Li2AgInCl6 (R3)

The starting structure is a calculated one from the Alexandria database (agm004961046).

Method
Structure relaxed by r2SCAN in our DFT code. Also run on that structure: the hybrid HSE06 (our DFT code). Relaxed separately: PBEsol (our DFT code).

Computing times, on virtual CPUs of a shared Intel Xeon server
Method | k-points | One run
r2SCAN (our DFT code) | 5×5×5 | 3.2 min on 1 CPU
PBEsol (our DFT code) | 5×5×5 | 65 s on 1 CPU
rSCAN (VASP) | 5×5×5 | not given
MN15-L (VASP) | 5×5×5 | not given
HSE06 (our DFT code) | 3×3×3 | 2.4 min on 1 CPU
DD-r2SCANH (our DFT code) | 3×3×3 | 3.9 min on 1 CPU
One run is the wall time to compute the 10-atom cell from scratch, at fixed geometry with those k-points, plus any analysis of its bands, orbitals and charges, which differs between methods. One run of DD-r2SCANH (our DFT code) leaves out the run for its permittivity.

Structure
data_Li2AgInCl6
_symmetry_space_group_name_H-M 'R3'
_symmetry_Int_Tables_number 146
_cell_length_a 6.497
_cell_length_b 6.497
_cell_length_c 17.871
_cell_angle_alpha 90
_cell_angle_beta 90
_cell_angle_gamma 120
loop_
_atom_site_label
_atom_site_fract_x
_atom_site_fract_y
_atom_site_fract_z
Li1 0 0 0.9996
Li2 0 0 0.4881
Cl1 0.3275 0.007 0.0879
Cl2 0.0147 0.6363 0.2584
Ag1 0 0 0.2006
In1 0 0 0.6825

Li has 6 Cl at 2.51 to 2.71 Å; In has 6 Cl at 2.52 to 2.56 Å; Ag has 6 Cl at 2.62 to 2.91 Å.

Properties
Band gap (eV): r2SCAN gives 2.75, HSE06 gives 3.70, PBEsol gives 2.08
Formation energy (eV/atom): r2SCAN gives −1.509, PBEsol gives −1.305
Volume per atom (Å³): r2SCAN gives 21.78, PBEsol gives 21.12
Mean static permittivity: r2SCAN gives 10.2, PBEsol gives 10.5
Bulk modulus (GPa): PBEsol gives 32
Harmonic-mean electron mass (m_e): r2SCAN gives 0.529, PBEsol gives 0.471

In r2SCAN the gap is nearly direct; the valence edge is mainly Cl p and Ag d. The hybrid DD-r2SCANH in our DFT code disagrees on the band gap, giving 5.20 eV.

Stability
At 0 K, r2SCAN finds no imaginary vibration at the zone centre.